Relaxed structures: W4MoS6Te4

In a sheet of W4MoS6Te4, one S atom in 18 (site 2 of 6) was replaced by P, Cl or Br. All runs used one cell of 45 atoms, in which the atoms and the in-plane lattice relaxed.

A sheet of W4MoS6Te4, relaxed in r2SCAN:
45
Lattice="1.1518 -9.9135 0 13.6298 6.6072 0 0 0 17.0191" pbc="T T F"
Te 12.908 -3.524 6.463
Te 12.524 -0.219 6.463
Te 12.14 3.085 6.463
S 2.039 -8.136 6.851
S 10.088 -5.526 6.891
S 1.655 -4.831 6.851
S 9.704 -2.222 6.891
S 1.271 -1.527 6.851
S 9.321 1.083 6.891
S 4.608 -6.163 7.079
S 7.144 -4.194 7.116
S 4.224 -2.858 7.079
S 6.76 -0.889 7.116
S 3.84 0.446 7.079
S 6.376 2.415 7.116
W 0.884 -6.596 8.338
W 0.5 -3.291 8.338
Mo 11.65 -1.996 8.32
W 0.116 0.013 8.338
Mo 11.266 1.309 8.32
Mo 10.882 4.613 8.32
W 3.78 -7.934 8.508
W 3.396 -4.629 8.508
W 9.114 -3.965 8.477
W 3.013 -1.325 8.508
W 8.73 -0.66 8.477
W 8.346 2.644 8.477
W 6.442 -5.95 8.629
W 6.058 -2.645 8.629
W 5.674 0.659 8.629
S 1.859 -8.157 9.906
S 1.475 -4.852 9.906
S 9.889 -2.2 9.94
S 1.091 -1.548 9.906
S 9.505 1.104 9.94
S 9.121 4.409 9.94
Te 12.895 -3.525 10.16
Te 12.511 -0.221 10.16
Te 12.127 3.083 10.16
Te 4.453 -6.181 10.475
Te 7.314 -4.174 10.498
Te 4.069 -2.876 10.475
Te 6.93 -0.869 10.498
Te 3.685 0.428 10.475
Te 6.546 2.435 10.498

A sheet of W4MoS6Te4, relaxed in PBEsol:
45
Lattice="1.1367 -9.7841 0 13.425 6.5178 0 0 0 17.0191" pbc="T T F"
Te 12.711 -3.481 6.464
Te 12.333 -0.22 6.464
Te 11.954 3.041 6.464
S 1.999 -8.031 6.849
S 1.62 -4.77 6.849
S 1.242 -1.508 6.849
S 9.953 -5.454 6.887
S 9.574 -2.193 6.887
S 9.195 1.068 6.887
S 4.539 -6.083 7.057
S 7.041 -4.14 7.095
S 4.16 -2.822 7.057
S 6.662 -0.879 7.095
S 3.781 0.439 7.057
S 6.283 2.383 7.095
W 0.86 -6.511 8.346
W 0.481 -3.249 8.346
Mo 11.484 -1.971 8.331
W 0.102 0.012 8.346
Mo 11.105 1.29 8.331
Mo 10.726 4.552 8.331
W 3.729 -7.83 8.499
W 3.35 -4.569 8.499
W 8.984 -3.914 8.476
W 2.971 -1.308 8.499
W 8.605 -0.653 8.476
W 8.226 2.608 8.476
W 6.347 -5.873 8.614
W 5.968 -2.612 8.614
W 5.589 0.649 8.614
S 1.831 -8.051 9.919
S 1.452 -4.789 9.919
S 1.073 -1.528 9.919
S 9.745 -2.173 9.954
S 9.367 1.088 9.954
S 8.988 4.35 9.954
Te 12.698 -3.483 10.185
Te 12.32 -0.221 10.185
Te 11.941 3.04 10.185
Te 4.39 -6.101 10.476
Te 7.204 -4.121 10.498
Te 4.011 -2.839 10.476
Te 6.825 -0.86 10.498
Te 3.632 0.422 10.476
Te 6.446 2.402 10.498

P substituting for S (site 2 of 6) in a sheet of W4MoS6Te4, 1 in 18, spin-polarized, relaxed in r2SCAN:
45
Lattice="1.1547 -9.9386 0 13.6585 6.6232 0 0 0 17.0191" pbc="T T F"
Te 12.95 -3.532 6.462
Te 12.564 -0.23 6.469
Te 12.177 3.104 6.469
S 2.043 -8.158 6.855
S 10.12 -5.523 6.89
S 1.652 -4.844 6.859
S 9.739 -2.242 6.89
S 1.273 -1.529 6.855
P 9.366 1.088 6.924
S 4.607 -6.178 7.085
S 7.164 -4.204 7.123
S 4.223 -2.869 7.085
S 6.759 -0.897 7.119
S 3.832 0.445 7.081
S 6.373 2.422 7.119
W 0.89 -6.619 8.344
W 0.503 -3.291 8.344
Mo 11.682 -2.008 8.319
W 0.121 0.014 8.341
Mo 11.302 1.313 8.316
Mo 10.911 4.632 8.319
W 3.783 -7.954 8.511
W 3.396 -4.642 8.511
W 9.142 -3.974 8.479
W 3.014 -1.329 8.511
W 8.751 -0.674 8.456
W 8.364 2.662 8.456
W 6.447 -5.963 8.627
W 6.063 -2.656 8.627
W 5.67 0.659 8.618
S 1.864 -8.181 9.91
S 1.473 -4.865 9.906
S 9.921 -2.208 9.935
S 1.093 -1.548 9.91
S 9.525 1.107 9.927
S 9.15 4.423 9.935
Te 12.926 -3.535 10.158
Te 12.539 -0.229 10.163
Te 12.153 3.098 10.163
Te 4.459 -6.196 10.474
Te 7.33 -4.185 10.492
Te 4.074 -2.885 10.474
Te 6.935 -0.87 10.485
Te 3.692 0.429 10.474
Te 6.551 2.437 10.485

P substituting for S (site 2 of 6) in a sheet of W4MoS6Te4, 1 in 18, spin-polarized, relaxed in PBEsol:
45
Lattice="1.1392 -9.8051 0 13.444 6.5307 0 0 0 17.0191" pbc="T T F"
Te 12.74 -3.489 6.462
Te 12.356 -0.232 6.469
Te 11.974 3.058 6.469
S 2 -8.051 6.851
S 9.98 -5.448 6.888
S 1.611 -4.782 6.855
S 9.604 -2.214 6.888
S 1.24 -1.51 6.851
P 9.232 1.073 6.899
S 4.535 -6.096 7.06
S 7.057 -4.149 7.098
S 4.156 -2.832 7.06
S 6.664 -0.885 7.097
S 3.77 0.438 7.056
S 6.283 2.389 7.097
Mo 11.508 -1.983 8.335
W 0.104 0.012 8.349
Mo 11.132 1.293 8.335
Mo 10.747 4.568 8.335
W 0.864 -6.534 8.352
W 0.482 -3.247 8.352
W 3.729 -7.847 8.5
W 3.346 -4.58 8.499
W 9.002 -3.923 8.481
W 2.97 -1.312 8.5
W 8.627 -0.672 8.458
W 8.243 2.632 8.458
W 6.35 -5.884 8.61
W 5.971 -2.622 8.61
W 5.585 0.649 8.6
S 1.835 -8.072 9.924
S 1.448 -4.8 9.917
S 1.074 -1.527 9.924
S 9.379 1.09 9.939
S 9.77 -2.181 9.956
S 9.01 4.363 9.956
Te 12.721 -3.491 10.191
Te 12.339 -0.228 10.194
Te 11.958 3.051 10.194
Te 4.393 -6.114 10.473
Te 7.213 -4.131 10.495
Te 4.013 -2.847 10.473
Te 6.829 -0.862 10.485
Te 3.64 0.423 10.473
Te 6.45 2.405 10.485

Cl substituting for S (site 2 of 6) in a sheet of W4MoS6Te4, 1 in 18, spin-polarized, relaxed in r2SCAN:
45
Lattice="1.1527 -9.9219 0 13.7165 6.6215 0 0 0 17.0191" pbc="T T F"
Te 12.99 -3.519 6.497
Te 12.633 -0.222 6.483
Te 12.246 3.113 6.483
Cl 9.328 1.084 6.786
S 2.082 -8.142 6.853
S 10.112 -5.514 6.88
S 1.695 -4.831 6.853
S 9.731 -2.236 6.88
S 1.313 -1.52 6.853
S 4.632 -6.164 7.095
S 7.162 -4.196 7.125
S 4.248 -2.86 7.095
S 6.787 -0.899 7.127
S 3.878 0.451 7.1
S 6.4 2.431 7.127
W 0.943 -6.599 8.338
W 0.558 -3.283 8.338
Mo 11.654 -1.987 8.314
W 0.176 0.02 8.341
Mo 11.314 1.314 8.296
Mo 10.888 4.606 8.314
W 3.808 -7.936 8.521
W 3.42 -4.63 8.522
W 9.144 -3.966 8.474
W 3.04 -1.325 8.521
W 8.761 -0.706 8.481
W 8.365 2.696 8.481
W 6.466 -5.952 8.638
W 6.082 -2.646 8.638
W 5.726 0.665 8.638
S 1.885 -8.161 9.917
S 1.495 -4.854 9.915
S 1.116 -1.546 9.917
S 9.541 1.108 9.875
S 10.301 -5.5 9.95
S 9.919 -2.206 9.95
Te 12.976 -3.52 10.12
Te 12.593 -0.205 10.12
Te 12.21 3.086 10.12
Te 4.482 -6.183 10.492
Te 7.345 -4.175 10.503
Te 4.098 -2.876 10.492
Te 6.977 -0.872 10.502
Te 3.726 0.433 10.483
Te 6.592 2.448 10.502

Cl substituting for S (site 2 of 6) in a sheet of W4MoS6Te4, 1 in 18, spin-polarized, relaxed in PBEsol (doubtful):
45
Lattice="1.1368 -9.7844 0 13.4626 6.5223 0 0 0 17.0191" pbc="T T F"
Te 12.745 -3.477 6.496
Te 12.397 -0.22 6.457
Te 12.016 3.056 6.457
Cl 9.182 1.067 6.807
S 2.024 -8.026 6.851
S 9.956 -5.438 6.87
S 1.634 -4.768 6.854
S 9.58 -2.208 6.87
S 1.266 -1.508 6.851
S 4.545 -6.077 7.068
S 7.042 -4.14 7.1
S 4.167 -2.827 7.068
S 6.671 -0.888 7.102
S 3.798 0.441 7.074
S 6.29 2.393 7.102
W 0.883 -6.512 8.348
W 0.503 -3.244 8.348
Mo 11.462 -1.949 8.326
W 0.15 0.017 8.349
Mo 11.15 1.295 8.311
Mo 10.71 4.525 8.326
W 3.741 -7.823 8.511
W 3.354 -4.569 8.512
W 8.996 -3.913 8.47
W 2.985 -1.312 8.511
W 8.62 -0.701 8.478
W 8.23 2.659 8.478
W 6.355 -5.872 8.62
W 5.976 -2.612 8.62
W 5.618 0.653 8.618
S 1.844 -8.047 9.931
S 1.451 -4.79 9.931
S 1.086 -1.529 9.931
S 9.387 1.091 9.895
S 10.13 -5.424 9.966
S 9.753 -2.182 9.966
Te 12.73 -3.479 10.146
Te 12.354 -0.205 10.179
Te 11.978 3.032 10.179
Te 4.404 -6.098 10.491
Te 7.219 -4.119 10.504
Te 4.025 -2.839 10.491
Te 6.853 -0.861 10.501
Te 3.655 0.425 10.484
Te 6.473 2.409 10.501

Br substituting for S (site 2 of 6) in a sheet of W4MoS6Te4, 1 in 18, spin-polarized, relaxed in r2SCAN:
45
Lattice="1.1541 -9.9338 0 13.7301 6.6291 0 0 0 17.0191" pbc="T T F"
Te 13.012 -3.522 6.499
Te 12.671 -0.23 6.483
Te 12.281 3.13 6.483
Br 9.337 1.085 6.603
S 2.088 -8.151 6.868
S 10.119 -5.504 6.875
S 1.699 -4.837 6.869
S 9.742 -2.256 6.875
S 1.318 -1.522 6.868
S 4.63 -6.169 7.111
S 7.161 -4.202 7.136
S 4.246 -2.867 7.111
S 6.774 -0.912 7.13
S 3.875 0.45 7.114
S 6.385 2.441 7.13
Mo 11.665 -1.992 8.31
Mo 11.353 1.319 8.28
Mo 10.897 4.614 8.31
W 0.947 -6.607 8.351
W 0.561 -3.286 8.351
W 0.179 0.021 8.353
W 3.811 -7.944 8.537
W 3.421 -4.636 8.54
W 9.151 -3.971 8.476
W 3.043 -1.328 8.537
W 8.762 -0.725 8.464
W 8.363 2.714 8.464
W 6.467 -5.957 8.649
W 6.083 -2.653 8.649
W 5.729 0.666 8.64
S 9.55 1.11 9.824
S 1.887 -8.172 9.93
S 10.313 -5.509 9.945
S 1.493 -4.86 9.93
S 9.929 -2.208 9.945
S 1.117 -1.547 9.93
Te 12.985 -3.525 10.119
Te 12.6 -0.208 10.119
Te 12.216 3.091 10.119
Te 4.487 -6.191 10.508
Te 7.354 -4.179 10.512
Te 4.102 -2.879 10.508
Te 6.991 -0.87 10.501
Te 3.736 0.434 10.493
Te 6.605 2.45 10.501

Br substituting for S (site 2 of 6) in a sheet of W4MoS6Te4, 1 in 18, spin-polarized, relaxed in PBEsol (doubtful):
45
Lattice="1.1381 -9.7963 0 13.4755 6.5299 0 0 0 17.0191" pbc="T T F"
Te 12.766 -3.481 6.501
Te 12.432 -0.227 6.457
Te 12.048 3.072 6.457
Br 9.185 1.067 6.616
S 2.03 -8.035 6.865
S 9.964 -5.431 6.865
S 1.638 -4.774 6.87
S 9.591 -2.226 6.865
S 1.272 -1.51 6.865
S 4.544 -6.083 7.083
S 7.042 -4.146 7.11
S 4.166 -2.833 7.083
S 6.659 -0.9 7.105
S 3.796 0.441 7.088
S 6.275 2.403 7.105
Mo 11.472 -1.951 8.323
Mo 11.188 1.3 8.298
Mo 10.719 4.53 8.323
W 0.886 -6.521 8.361
W 0.506 -3.246 8.361
W 0.155 0.018 8.36
W 3.744 -7.831 8.526
W 3.356 -4.574 8.529
W 9.004 -3.918 8.473
W 2.987 -1.315 8.526
W 8.619 -0.72 8.464
W 8.225 2.677 8.464
W 6.357 -5.878 8.631
W 5.978 -2.618 8.631
W 5.624 0.653 8.621
S 9.395 1.092 9.845
S 1.845 -8.058 9.944
S 1.45 -4.796 9.944
S 1.087 -1.53 9.944
S 10.141 -5.433 9.963
S 9.763 -2.183 9.963
Te 12.738 -3.484 10.144
Te 12.361 -0.208 10.179
Te 11.984 3.037 10.179
Te 4.409 -6.106 10.505
Te 7.23 -4.124 10.512
Te 4.03 -2.842 10.505
Te 6.866 -0.86 10.502
Te 3.665 0.426 10.494
Te 6.486 2.412 10.502
